Computed properties of Mo3PtSeS3Te4 (R3m)

Mo3PtSeS3Te4 was derived from Re3PtS4Te4 (R3m; itself made from ReSTe by substitution) by replacing Re by Mo, then replacing 25% of the S by Se in an ordered pattern.

The geometry is from r2SCAN (VASP, 450 eV cutoff) under symmetry constraints. Single-point runs followed with the hybrid HSE06 (VASP). Values from PBEsol (Quantum ESPRESSO) follow a separate relaxation.

Computing times, on virtual CPUs of a shared Intel Xeon server
Method | k-points | One run
r2SCAN (VASP) | 5×5×5 | not given
r2SCAN (GPAW) | 5×5×5 | 8.9 min on 8 CPUs
PBEsol (Quantum ESPRESSO) | 5×5×5 | not given
MVS (VASP) | 5×5×5 | not given
HSE06 (VASP) | 6×6×6 | not given
PBEsol+DMFT (w2dynamics) | 6×6×6 | not given
One run is the wall time to compute the 12-atom cell from scratch, at fixed geometry with those k-points, plus any analysis of its bands, orbitals and charges, which differs between methods. HSE06 (VASP) takes its exact exchange from every second k-point along each axis. DMFT's k-points and times are for primitive cells, which can have fewer atoms, and one run covers its bands and all the iterations of its loop.

The formation energy's elemental references include the S8 molecule. HSE06 tends to make a metal's bands too wide and its moments too large, so a GGA is often nearer to measurement. The density of states is a broadened average over interpolated bands, and can be 20% or more from the value at the Fermi level itself. The k-mesh alone can make changes of about 3% in the density of states, so its trend here is hardly resolved.

Method | Formation energy (eV/atom) | Volume per atom (Å³) | Density of states within 0.4 eV of E_F (states/eV per atom)
r2SCAN | −0.507 | 23.05 | 0.32
HSE06 | n/a | n/a | 0.20
PBEsol | −0.469 | 21.90 | 0.36

It has no band gap in r2SCAN, and the states at the Fermi level are mainly Te p and Mo d. It has none in HSE06 either. Dynamical mean-field theory (PBEsol+DMFT in w2dynamics; U = 3.2 eV and J = 0.53 eV on Mo d; a static U of 3 eV on S p and 3 eV on Se p and 2 eV on Te p) describes the paramagnet at 600 K. Such results depend on U and J, and some true Mott insulators stay metals. The paramagnet is a Fermi liquid. It has a mass enhancement of 1.0 and no large unscreened d moment.

At 0 K, the machine-learned potential PET-MAD-S 1.6 finds no imaginary vibration at the zone centre. Its r2SCAN energy of mixing from Mo3PtS4Te4 and Mo3PtSe4Te4 in the R3m structure is +10 meV/atom.

The crystal is trigonal (R3m). Its primitive cell in POSCAR format:
Mo3PtSeS3Te4
1.0
3.6056 2.0817 6.1412
-3.6056 2.0817 6.1412
0 -4.1634 6.1412
Se S Te Mo Pt
1 3 4 3 1
Direct
0.8659 0.8659 0.8659
0.8664 0.3836 0.8664
0.8664 0.8664 0.3836
0.3836 0.8664 0.8664
0.8917 0.3691 0.3691
0.3691 0.3691 0.8917
0.3691 0.8917 0.3691
0.3746 0.3746 0.3746
0.0967 0.7101 0.0967
0.0967 0.0967 0.7101
0.7101 0.0967 0.0967
0.1097 0.1097 0.1097